Relaxed structures: BeGePAs

One point defect at a time was put into BeGePAs: P vacancy; Ge-on-P antisite; Be-on-As antisite. The perfect cell has 64 atoms. Its lattice was held, and the atoms relaxed.

A neutral P vacancy in BeGePAs (I212121), 64-atom cell, spin-polarized, relaxed in r2SCAN:
{"group": "C2", "cell": {"a": 21.135, "b": 10.595, "c": 10.629, "beta": 90.0}, "sites": [["As", "4c", 0.0059, 0.9376, 0.2489], ["As", "4c", 0.0068, 0.4358, 0.2547], ["As", "4c", 0.1168, 0.6887, 0.2494], ["As", "4c", 0.1175, 0.1911, 0.25], ["As", "4c", 0.1311, 0.1926, 0.7453], ["As", "4c", 0.1331, 0.6884, 0.7509], ["As", "4c", 0.2416, 0.4391, 0.7503], ["As", "4c", 0.2422, 0.9385, 0.7505], ["Be", "4c", 0.0613, 0.3158, 0.1195], ["Be", "4c", 0.0626, 0.8129, 0.117], ["Be", "4c", 0.0633, 0.5621, 0.3805], ["Be", "4c", 0.0744, 0.0409, 0.3614], ["Be", "4c", 0.1865, 0.3138, 0.8808], ["Be", "4c", 0.1871, 0.5637, 0.6184], ["Be", "4c", 0.1876, 0.8142, 0.8822], ["Be", "4c", 0.1877, 0.0652, 0.6211], ["Ge", "4c", 0.0555, 0.3017, 0.6028], ["Ge", "4c", 0.0619, 0.5614, 0.8758], ["Ge", "4c", 0.0625, 0.8106, 0.621], ["Ge", "4c", 0.0637, 0.0675, 0.8772], ["Ge", "4c", 0.1872, 0.5634, 0.1217], ["Ge", "4c", 0.1874, 0.3164, 0.3806], ["Ge", "4c", 0.1879, 0.0635, 0.1213], ["Ge", "4c", 0.1887, 0.8113, 0.3764], ["P", "2a", 0, 0.2006, 0], ["P", "2a", 0, 0.6982, 0], ["P", "2b", 0, 0.6748, 0.5], ["P", "4c", 0.1242, 0.4497, 0.5023], ["P", "4c", 0.1246, 0.4273, 0], ["P", "4c", 0.1246, 0.9283, 0.9997], ["P", "4c", 0.1267, 0.9472, 0.5024], ["P", "4c", 0.2496, 0.1765, 0.4996], ["P", "4c", 0.2498, 0.2002, 0.999]]}

A neutral P vacancy in BeGePAs (I212121), 64-atom cell, spin-polarized, relaxed in PBEsol:
{"group": "C2", "cell": {"a": 21.034, "b": 10.552, "c": 10.598, "beta": 90.0}, "sites": [["As", "4c", 0.0067, 0.9381, 0.249], ["As", "4c", 0.0073, 0.4344, 0.2563], ["As", "4c", 0.1156, 0.6886, 0.2497], ["As", "4c", 0.1164, 0.192, 0.2506], ["As", "4c", 0.1322, 0.1929, 0.7454], ["As", "4c", 0.1342, 0.6883, 0.7515], ["As", "4c", 0.2407, 0.439, 0.75], ["As", "4c", 0.2414, 0.9385, 0.7508], ["Be", "4c", 0.0612, 0.3161, 0.1194], ["Be", "4c", 0.0625, 0.8131, 0.1168], ["Be", "4c", 0.0633, 0.5616, 0.3814], ["Be", "4c", 0.0728, 0.0449, 0.3657], ["Be", "4c", 0.1865, 0.3142, 0.8815], ["Be", "4c", 0.187, 0.5637, 0.6182], ["Be", "4c", 0.1877, 0.8146, 0.8831], ["Be", "4c", 0.1879, 0.0654, 0.6211], ["Ge", "4c", 0.055, 0.2974, 0.6005], ["Ge", "4c", 0.0619, 0.5608, 0.8752], ["Ge", "4c", 0.0625, 0.8105, 0.6213], ["Ge", "4c", 0.064, 0.0676, 0.8773], ["Ge", "4c", 0.1871, 0.5636, 0.1219], ["Ge", "4c", 0.1874, 0.3169, 0.381], ["Ge", "4c", 0.1876, 0.0635, 0.1221], ["Ge", "4c", 0.1884, 0.8116, 0.3765], ["P", "2a", 0, 0.2019, 0], ["P", "2a", 0, 0.6989, 0], ["P", "2b", 0, 0.6731, 0.5], ["P", "4c", 0.1236, 0.4499, 0.5034], ["P", "4c", 0.1245, 0.426, 0.0002], ["P", "4c", 0.1246, 0.9268, 0.0002], ["P", "4c", 0.1267, 0.9492, 0.5034], ["P", "4c", 0.2496, 0.2012, 0.999], ["P", "4c", 0.2499, 0.1751, 0.4996]]}

A neutral Ge-on-P antisite in BeGePAs (I212121), 64-atom cell, relaxed in r2SCAN:
{"group": "C2", "cell": {"a": 21.135, "b": 10.595, "c": 10.629, "beta": 90.0}, "sites": [["As", "4c", 0.007, 0.4382, 0.2501], ["As", "4c", 0.0077, 0.9357, 0.2477], ["As", "4c", 0.1164, 0.188, 0.2506], ["As", "4c", 0.117, 0.6881, 0.2505], ["As", "4c", 0.1331, 0.6879, 0.7501], ["As", "4c", 0.1338, 0.1899, 0.7515], ["As", "4c", 0.2422, 0.4379, 0.7504], ["As", "4c", 0.2422, 0.9374, 0.7497], ["Be", "4c", 0.0619, 0.3135, 0.119], ["Be", "4c", 0.0625, 0.5619, 0.3819], ["Be", "4c", 0.0626, 0.8118, 0.117], ["Be", "4c", 0.0656, 0.0541, 0.3764], ["Be", "4c", 0.187, 0.0631, 0.6193], ["Be", "4c", 0.1872, 0.8134, 0.8814], ["Be", "4c", 0.1881, 0.3127, 0.8833], ["Be", "4c", 0.1884, 0.564, 0.6185], ["Ge", "2b", 0, 0.1666, 0.5], ["Ge", "4c", 0.0623, 0.5632, 0.8781], ["Ge", "4c", 0.0625, 0.8123, 0.622], ["Ge", "4c", 0.0628, 0.0643, 0.8774], ["Ge", "4c", 0.0629, 0.3124, 0.6208], ["Ge", "4c", 0.1866, 0.314, 0.3791], ["Ge", "4c", 0.1873, 0.5626, 0.1225], ["Ge", "4c", 0.1876, 0.0639, 0.122], ["Ge", "4c", 0.1884, 0.811, 0.3786], ["P", "2a", 0, 0.1993, 0], ["P", "2a", 0, 0.6991, 0], ["P", "2b", 0, 0.6763, 0.5], ["P", "4c", 0.1249, 0.4267, 0.0005], ["P", "4c", 0.1249, 0.9276, 0], ["P", "4c", 0.1257, 0.4516, 0.5018], ["P", "4c", 0.1259, 0.947, 0.4998], ["P", "4c", 0.2488, 0.1759, 0.4997], ["P", "4c", 0.2492, 0.6992, 0.9997]]}

A neutral Ge-on-P antisite in BeGePAs (I212121), 64-atom cell, relaxed in PBEsol:
{"group": "C2", "cell": {"a": 21.034, "b": 10.552, "c": 10.598, "beta": 90.0}, "sites": [["As", "4c", 0.0079, 0.438, 0.2504], ["As", "4c", 0.0087, 0.9355, 0.2473], ["As", "4c", 0.1155, 0.1883, 0.2505], ["As", "4c", 0.1159, 0.6882, 0.2507], ["As", "4c", 0.134, 0.688, 0.7502], ["As", "4c", 0.1347, 0.1902, 0.7514], ["As", "4c", 0.2412, 0.4379, 0.7505], ["As", "4c", 0.2413, 0.9374, 0.7497], ["Be", "4c", 0.0619, 0.3137, 0.1186], ["Be", "4c", 0.0625, 0.5619, 0.3824], ["Be", "4c", 0.0627, 0.8116, 0.1163], ["Be", "4c", 0.066, 0.0535, 0.3761], ["Be", "4c", 0.1869, 0.0631, 0.619], ["Be", "4c", 0.1872, 0.8136, 0.8819], ["Be", "4c", 0.1882, 0.3129, 0.884], ["Be", "4c", 0.1886, 0.5641, 0.6182], ["Ge", "2b", 0, 0.164, 0.5], ["Ge", "4c", 0.0623, 0.5631, 0.8779], ["Ge", "4c", 0.0625, 0.8123, 0.622], ["Ge", "4c", 0.0628, 0.3121, 0.6204], ["Ge", "4c", 0.0628, 0.0645, 0.8773], ["Ge", "4c", 0.1866, 0.3141, 0.3791], ["Ge", "4c", 0.1872, 0.5627, 0.1228], ["Ge", "4c", 0.1876, 0.0642, 0.122], ["Ge", "4c", 0.1885, 0.8108, 0.3787], ["P", "2a", 0, 0.2007, 0], ["P", "2a", 0, 0.7002, 0], ["P", "2b", 0, 0.675, 0.5], ["P", "4c", 0.1249, 0.4254, 0.0005], ["P", "4c", 0.1249, 0.9266, 0], ["P", "4c", 0.1257, 0.4531, 0.502], ["P", "4c", 0.126, 0.9483, 0.5], ["P", "4c", 0.2486, 0.1744, 0.4996], ["P", "4c", 0.249, 0.7006, 0.9997]]}

A neutral Be-on-As antisite in BeGePAs (I212121), 64-atom cell, spin-polarized, relaxed in r2SCAN:
64
Lattice="0 10.595 0 0 0 10.629 10.5676 -5.2975 0" pbc="T T T"
P 6.61 -0.126 0.001
P 9.262 2.756 0.013
P 1.344 5.14 0.024
P 6.603 5.167 0.006
P 3.958 8.05 0.005
Be 10.419 -1.27 1.15
Be 0.031 9.274 1.243
Be 5.265 -1.313 1.256
Ge 7.935 1.313 1.303
Ge 2.533 1.403 1.305
Be 5.265 3.966 1.261
Ge 2.66 6.601 1.327
Ge 7.903 6.622 1.301
As 4.105 0.044 2.616
As 9.442 5.326 2.633
As 6.411 -2.649 2.657
As 9.442 -0.029 2.682
Be 1.356 2.649 2.657
As 6.444 2.649 2.657
As 4.105 5.253 2.699
As 1.16 7.946 2.657
Ge 2.66 -1.303 3.988
Ge 7.903 -1.325 4.014
Ge 2.533 3.895 4.01
Ge 7.935 3.985 4.011
Be 5.265 1.332 4.054
Be 0.031 6.619 4.072
Be 5.265 6.61 4.059
Be 10.419 -4.028 4.165
P 9.232 -2.726 5.342
P 6.603 0.131 5.308
P 1.344 0.157 5.29
P 9.262 2.542 5.302
P 3.971 2.554 5.318
P 1.35 5.431 5.335
P 6.61 5.424 5.314
P 3.958 7.843 5.309
Ge 5.285 -1.319 6.605
Be 2.671 1.342 6.574
Be 7.934 1.336 6.567
Ge 0.024 4.004 6.624
Ge 5.292 3.971 6.613
Be 2.65 6.632 6.579
Be 7.917 6.619 6.584
Ge 0.007 9.28 6.605
As 6.766 -2.649 7.972
As 3.804 -0.004 7.973
As 9.079 0.004 7.977
As 1.495 2.649 7.972
As 6.786 2.649 7.972
As 3.804 5.302 7.971
As 9.079 5.294 7.967
As 1.503 7.946 7.972
Ge 0.024 1.294 9.32
Ge 5.292 1.326 9.33
Ge 0.007 6.612 9.339
Ge 5.285 6.616 9.339
Be 7.917 -1.321 9.36
Be 2.671 3.956 9.37
Be 7.934 3.962 9.377
Be 2.65 9.261 9.365
P 9.232 -2.571 10.602
P 1.35 -0.133 10.609
P 3.971 2.744 10.626

A neutral Be-on-As antisite in BeGePAs (I212121), 64-atom cell, spin-polarized, relaxed in PBEsol:
64
Lattice="0 10.5521 0 0 0 10.598 10.5171 -5.2761 0" pbc="T T T"
P 6.58 -0.141 0.006
P 3.941 2.746 0.006
P 9.218 2.757 0.016
P 1.343 5.11 0.017
P 6.572 5.13 0.01
P 3.943 8.031 0.007
Be 10.417 -1.285 1.145
Be 5.234 -1.301 1.249
Be 0.03 9.239 1.235
Ge 7.908 1.298 1.306
Ge 2.476 1.416 1.311
Be 5.237 3.947 1.255
Ge 2.65 6.571 1.323
Ge 7.869 6.599 1.298
As 6.353 -2.638 2.649
As 4.089 0.063 2.601
Be 1.241 2.638 2.649
As 6.401 2.638 2.649
As 9.438 5.325 2.624
As 1.137 7.914 2.649
As 9.438 -0.049 2.675
As 4.089 5.213 2.698
Ge 2.65 -1.294 3.976
Ge 7.869 -1.323 4
Be 5.237 1.329 4.044
Ge 2.476 3.861 3.988
Ge 7.908 3.978 3.993
Be 0.03 6.589 4.064
Be 5.234 6.577 4.05
Be 10.417 -3.991 4.154
P 9.197 -2.728 5.327
P 6.572 0.146 5.288
P 1.343 0.166 5.282
P 3.941 2.53 5.293
P 9.218 2.519 5.283
P 1.344 5.424 5.322
P 6.58 5.417 5.293
P 3.943 7.797 5.292
Be 7.895 1.332 6.541
Ge 5.265 -1.313 6.585
Be 2.66 1.334 6.553
Ge 0.022 3.993 6.611
Ge 5.263 3.954 6.586
Be 2.642 6.609 6.556
Be 7.884 6.59 6.556
Ge 0.013 9.238 6.585
As 6.761 -2.638 7.948
As 1.508 2.638 7.948
As 6.768 2.638 7.948
As 3.769 5.282 7.944
As 9.015 5.266 7.939
As 1.517 7.914 7.948
As 3.769 -0.006 7.953
As 9.015 0.01 7.958
Be 7.884 -1.314 9.341
Ge 0.022 1.283 9.286
Ge 5.263 1.322 9.311
Be 2.66 3.943 9.344
Ge 0.013 6.59 9.312
Ge 5.265 6.589 9.312
Be 2.642 9.219 9.341
Be 7.895 3.944 9.356
P 9.197 -2.549 10.57
P 1.344 -0.148 10.574
